Trigonal In5B3N4P4 from first principles

In5B3N4P4 was modelled from In5Al3N4P4 (P3m1; itself made from InP by substitution) by replacing Al by B.

How was it computed?
PBE: plane-wave DFT (VASP), gave the structure
MACE-MPA-0: machine-learned potential, relaxed for itself

Computing times, on virtual CPUs of a shared server
Method | k-points | One run
PBE (VASP) | 11×11×2 | 3 min on 4 CPUs
MACE-MPA-0 | n/a | under 1 s on 1 CPU
One run is the wall time to compute the 16-atom cell from scratch, at fixed geometry with those k-points, plus any analysis of its bands, orbitals and charges, which differs between methods.

A machine-learned potential finds that this structure, once disturbed, distorts and gains at least 114 meV per atom. The density of states is a broadened average over interpolated bands, and can be 20% or more from the value at the Fermi level itself. The formation energy's elemental references include orthorhombic P.

Where are the atoms?
The crystal is trigonal (P3m1). Its primitive cell in extended XYZ format, in Å:
16
Lattice="1.7515 -3.0337 0 1.7515 3.0337 0 0 0 23.9357" pbc="T T T"
N 1.752 -1.011 8.083
N 0 0 16.987
N 1.752 -1.011 15.026
N 1.752 -1.011 19.885
B 0 0 2.6
B 1.752 -1.011 23.904
B 0 0 15.537
P 0 0 4.557
P 1.752 -1.011 1.971
P 0 0 11.463
P 0 0 23.289
In 0 0 8.881
In 1.752 -1.011 5.939
In 1.752 -1.011 12.896
In 0 0 20.693
In 1.752 -1.011 17.727

What does the calculation predict?
Property | PBE | MACE-MPA-0
Formation energy (eV/atom) | 0.231 | 0.189
Volume per atom (Å³) | 15.90 | 15.58
Density of states within 0.4 eV of E_F (states/eV per atom) | 0.16 | n/a

It has no band gap in PBE.

What is known of its stability?
At 0 K, MACE-MPA-0 finds it unstable, with imaginary vibration at the zone centre (down to 323i cm⁻¹). In PBE it is unstable against its elements.